Relaxed structures: CoPtCu2

In CoPtCu2, one Pt atom in 8 was replaced by Al, Pd or Ir. All runs used one cell of 32 atoms, in which the atoms and the lattice relaxed.

CoPtCu2 (P4mm), spin-polarized, relaxed in r2SCAN:
{"group": "P4mm", "cell": {"a": 2.677, "c": 6.941}, "sites": [["Co", "1b", 0.5, 0.5, 0.2386], ["Cu", "1a", 0, 0, 0.9981], ["Cu", "1b", 0.5, 0.5, 0.7653], ["Pt", "1a", 0, 0, 0.4979]]}

Al substituting for Pt in CoPtCu2 (P4mm), 1 in 8, spin-polarized, relaxed in r2SCAN:
{"group": "I4mm", "cell": {"a": 7.469, "c": 14.224}, "sites": [["Al", "2a", 0, 0, 0.2478], ["Co", "8d", 0, 0.2474, 0.3827], ["Co", "8d", 0, 0.2484, 0.8789], ["Cu", "2a", 0, 0, 0.0004], ["Cu", "2a", 0, 0, 0.5031], ["Cu", "4b", 0, 0.5, 0.4988], ["Cu", "8c", 0.2492, 0.2492, 0.0011], ["Cu", "8d", 0, 0.2518, 0.6187], ["Cu", "8d", 0, 0.2518, 0.1169], ["Pt", "2a", 0, 0, 0.7491], ["Pt", "4b", 0, 0.5, 0.2537], ["Pt", "8c", 0.2418, 0.2418, 0.2503]]}

Al substituting for Pt in CoPtCu2 (P4mm), 1 in 8, spin-polarized, relaxed in PBEsol:
{"group": "I4mm", "cell": {"a": 7.445, "c": 13.968}, "sites": [["Al", "2a", 0, 0, 0.2511], ["Co", "8d", 0, 0.2466, 0.8791], ["Co", "8d", 0, 0.2467, 0.3823], ["Cu", "2a", 0, 0, 0.5013], ["Cu", "2a", 0, 0, 0.9995], ["Cu", "4b", 0, 0.5, 0.4969], ["Cu", "8c", 0.249, 0.249, 0.9991], ["Cu", "8d", 0, 0.2515, 0.1172], ["Cu", "8d", 0, 0.2521, 0.6182], ["Pt", "2a", 0, 0, 0.7502], ["Pt", "4b", 0, 0.5, 0.2551], ["Pt", "8c", 0.2433, 0.2433, 0.2527]]}

Pd substituting for Pt in CoPtCu2 (P4mm), 1 in 8, spin-polarized, relaxed in r2SCAN:
{"group": "I4mm", "cell": {"a": 7.556, "c": 13.93}, "sites": [["Co", "8d", 0, 0.2504, 0.8806], ["Co", "8d", 0, 0.2506, 0.3806], ["Cu", "2a", 0, 0, 0.0013], ["Cu", "2a", 0, 0, 0.5004], ["Cu", "4b", 0, 0.5, 0.0011], ["Cu", "8c", 0.2499, 0.2499, 0.5009], ["Cu", "8d", 0, 0.2497, 0.6176], ["Cu", "8d", 0, 0.2505, 0.1174], ["Pd", "2a", 0, 0, 0.2497], ["Pt", "2a", 0, 0, 0.7513], ["Pt", "4b", 0, 0.5, 0.251], ["Pt", "8c", 0.2493, 0.2493, 0.2511]]}

Pd substituting for Pt in CoPtCu2 (P4mm), 1 in 8, spin-polarized, relaxed in PBEsol:
{"group": "I4mm", "cell": {"a": 7.524, "c": 13.724}, "sites": [["Co", "8d", 0, 0.248, 0.3805], ["Co", "8d", 0, 0.2484, 0.8806], ["Cu", "2a", 0, 0, 0.0008], ["Cu", "2a", 0, 0, 0.4999], ["Cu", "4b", 0, 0.5, 0.4981], ["Cu", "8c", 0.2499, 0.2499, 0.9993], ["Cu", "8d", 0, 0.251, 0.6173], ["Cu", "8d", 0, 0.2516, 0.1174], ["Pd", "2a", 0, 0, 0.2506], ["Pt", "2a", 0, 0, 0.7519], ["Pt", "4b", 0, 0.5, 0.2541], ["Pt", "8c", 0.2495, 0.2495, 0.253]]}

Ir substituting for Pt in CoPtCu2 (P4mm), 1 in 8, spin-polarized, relaxed in r2SCAN:
{"group": "I4mm", "cell": {"a": 7.595, "c": 13.779}, "sites": [["Co", "8d", 0, 0.2458, 0.8797], ["Co", "8d", 0, 0.2463, 0.3807], ["Cu", "2a", 0, 0, 0.0017], ["Cu", "2a", 0, 0, 0.5022], ["Cu", "4b", 0, 0.5, 0.4988], ["Cu", "8c", 0.2486, 0.2486, 0.0012], ["Cu", "8d", 0, 0.2487, 0.1183], ["Cu", "8d", 0, 0.2523, 0.6165], ["Ir", "2a", 0, 0, 0.2573], ["Pt", "2a", 0, 0, 0.7478], ["Pt", "4b", 0, 0.5, 0.253], ["Pt", "8c", 0.2493, 0.2493, 0.2504]]}

Ir substituting for Pt in CoPtCu2 (P4mm), 1 in 8, spin-polarized, relaxed in PBEsol:
{"group": "I4mm", "cell": {"a": 7.532, "c": 13.684}, "sites": [["Co", "8d", 0, 0.2477, 0.3802], ["Co", "8d", 0, 0.2486, 0.8802], ["Cu", "2a", 0, 0, 0.5001], ["Cu", "2a", 0, 0, 0.9992], ["Cu", "4b", 0, 0.5, 0.4988], ["Cu", "8c", 0.2499, 0.2499, 0.9992], ["Cu", "8d", 0, 0.2482, 0.1176], ["Cu", "8d", 0, 0.2508, 0.6173], ["Ir", "2a", 0, 0, 0.256], ["Pt", "2a", 0, 0, 0.752], ["Pt", "4b", 0, 0.5, 0.2533], ["Pt", "8c", 0.249, 0.249, 0.2527]]}
